Crystal record: NaMgCuSe2 (P2/c)

This crystal was derived from KMgCuSe2 (P2/c) by replacing K by Na.

Our DFT code relaxed the cell in r2SCAN, with our DFT code's soft PAW datasets, plane waves to 500 eV, Gaussian smearing of 0.02 eV. That geometry also served for the hybrid HSE06 (VASP). A copy was also relaxed with PBEsol (our DFT code) and the machine-learned potential MACE-MPA-0.

Computing times, on virtual CPUs of a shared AMD EPYC server
Method | k-points | One run
r2SCAN (our DFT code) | 3×4×4 | 62 s on 1 CPU
PBEsol (our DFT code) | 3×4×4 | 31 s on 1 CPU
r2SCAN+SOC (our DFT code) | 3×4×4 | 69 s on 2 CPUs
MS-B86bl (VASP) | 3×4×4 | not given
DD-r2SCANH (VASP) | 2×3×2 | not given
HSE06 (VASP) | 3×3×3 | not given
MACE-MPA-0 | n/a | under 1 s on 1 CPU
One run is the wall time to compute the 10-atom cell from scratch, at fixed geometry with those k-points, plus any analysis of its bands, orbitals and charges, which differs between methods. One run of DD-r2SCANH (VASP) leaves out the run for its permittivity. Semilocal runs correct the energies, forces and stresses of HSE06 (VASP) for a coarse k-mesh, and a single run's time leaves them out.

The HSE06 k-mesh is coarse, which can put its gap about 0.05 eV off.

The crystal is monoclinic (P2/c). Its primitive cell in extended XYZ format, in Å:
10
Lattice="6.7889 0 0.2018 0 5.111 0 -1.5432 0 6.7454" pbc="T T T"
Mg 3.009 5.087 1.787
Mg 2.237 0.024 5.16
Na -0.386 1.652 1.686
Na -1.157 3.459 5.059
Cu 3.394 2.555 0.101
Cu 2.623 2.555 3.474
Se 0.217 1.06 6.488
Se 5.029 4.051 0.459
Se 4.257 1.06 3.832
Se 0.989 4.051 3.116

Na has 4 Se at 2.96 to 3.11 Å; Mg has 4 Se at 2.63 Å.

Property | r2SCAN | HSE06 | PBEsol | MACE-MPA-0
Band gap (eV) | 2.46 | 3.13 | 1.90 | n/a
Formation energy (eV/atom) | −0.976 | n/a | −0.795 | −0.844
Volume per atom (Å³) | 23.56 | n/a | 22.85 | 24.74
Bulk modulus (GPa) | n/a | n/a | 26 | 18
Harmonic-mean electron mass (m_e) | 0.328 | 0.318 | 0.302 | n/a
Harmonic-mean hole mass (m_e) | n/a | n/a | 0.80 | n/a

In r2SCAN the gap is indirect; the valence edge is mainly Se p and Cu d. Local-orbital LDA in the program SIESTA has no result, as it relaxes the parent to another structure.

At 0 K, r2SCAN finds a vibration that is very soft or unstable.